Relaxed structures: In4PAs2Sb

In In4PAs2Sb, a fraction x of the In atoms was replaced by Al. Every composition used one cell of 8 atoms with 4 of these sites, and the atoms and the lattice relaxed.

AlIn3PAs2Sb (Amm2), relaxed in PBEsol:
{"group": "Amm2", "cell": {"a": 3.896, "b": 8.105, "c": 11.228}, "sites": [["Al", "2a", 0, 0, 0.7677], ["As", "4e", 0.5, 0.2258, 0.7458], ["In", "2a", 0, 0, 0.2439], ["In", "4e", 0.5, 0.2273, 0.9953], ["P", "2a", 0, 0, 0.992], ["Sb", "2a", 0, 0, 0.5142]]}

Al2In2PAs2Sb (Cmmm), unstable to distortion according to a learned potential, relaxed in PBEsol:
{"group": "Cmmm", "cell": {"a": 7.927, "b": 11.015, "c": 3.874}, "sites": [["Al", "4i", 0, 0.2375, 0], ["As", "4f", 0.25, 0.25, 0.5], ["In", "4h", 0.2281, 0, 0.5], ["P", "2a", 0, 0, 0], ["Sb", "2b", 0, 0.5, 0]]}

Al3InPAs2Sb (Amm2), relaxed in r2SCAN:
{"group": "Amm2", "cell": {"a": 3.78, "b": 10.799, "c": 7.898}, "sites": [["Al", "2b", 0.5, 0, 0.7933], ["Al", "4d", 0, 0.2387, 0.9789], ["As", "4e", 0.5, 0.24, 0.7401], ["In", "2b", 0.5, 0, 0.2441], ["P", "2a", 0, 0, 0.9955], ["Sb", "2a", 0, 0, 0.5292]]}

Al3InPAs2Sb (Amm2), relaxed in PBEsol:
{"group": "Amm2", "cell": {"a": 3.761, "b": 10.715, "c": 7.872}, "sites": [["Al", "2b", 0.5, 0, 0.8003], ["Al", "4d", 0, 0.2381, 0.9746], ["As", "4e", 0.5, 0.2399, 0.7318], ["In", "2b", 0.5, 0, 0.25], ["P", "2a", 0, 0, 0.0007], ["Sb", "2a", 0, 0, 0.5362]]}

Al4PAs2Sb (Cmmm), relaxed in PBEsol:
{"group": "Cmmm", "cell": {"a": 7.668, "b": 10.626, "c": 3.672}, "sites": [["Al", "4h", 0.2226, 0, 0.5], ["Al", "4i", 0, 0.2383, 0], ["As", "4f", 0.25, 0.25, 0.5], ["P", "2a", 0, 0, 0], ["Sb", "2b", 0, 0.5, 0]]}
